Relaxed structures: SrAg2Hg

A uniaxial stress strained SrAg2Hg along [001]. Positive strain is tensile. Indices refer to the conventional cell of the ordered crystal (Cmcm). The atoms and the rest of the lattice relaxed, so that the only stress is the imposed one.

SrAg2Hg (Cmcm), +1.2% uniaxial strain along [001], relaxed in PBE:
{"group": "Cmcm", "cell": {"a": 4.836, "b": 11.186, "c": 7.524}, "sites": [["Ag", "8f", 0, 0.3799, 0.0613], ["Hg", "4c", 0, 0.2139, 0.75], ["Sr", "4c", 0, 0.0833, 0.25]]}

SrAg2Hg (Cmcm), +2.4% uniaxial strain along [001], relaxed in PBE:
{"group": "Cmcm", "cell": {"a": 4.795, "b": 11.18, "c": 7.613}, "sites": [["Ag", "8f", 0, 0.3799, 0.0621], ["Hg", "4c", 0, 0.2157, 0.75], ["Sr", "4c", 0, 0.0812, 0.25]]}

SrAg2Hg (Cmcm), +3.6% uniaxial strain along [001], relaxed in PBE:
{"group": "Cmcm", "cell": {"a": 4.756, "b": 11.174, "c": 7.702}, "sites": [["Ag", "8f", 0, 0.3797, 0.0627], ["Hg", "4c", 0, 0.2173, 0.75], ["Sr", "4c", 0, 0.0792, 0.25]]}

SrAg2Hg (Cmcm), +3.6% uniaxial strain along [001], other dimensions held, relaxed in PBE:
{"group": "Cmcm", "cell": {"a": 4.872, "b": 11.205, "c": 7.702}, "sites": [["Ag", "8f", 0, 0.3801, 0.0635], ["Hg", "4c", 0, 0.2159, 0.75], ["Sr", "4c", 0, 0.0823, 0.25]]}
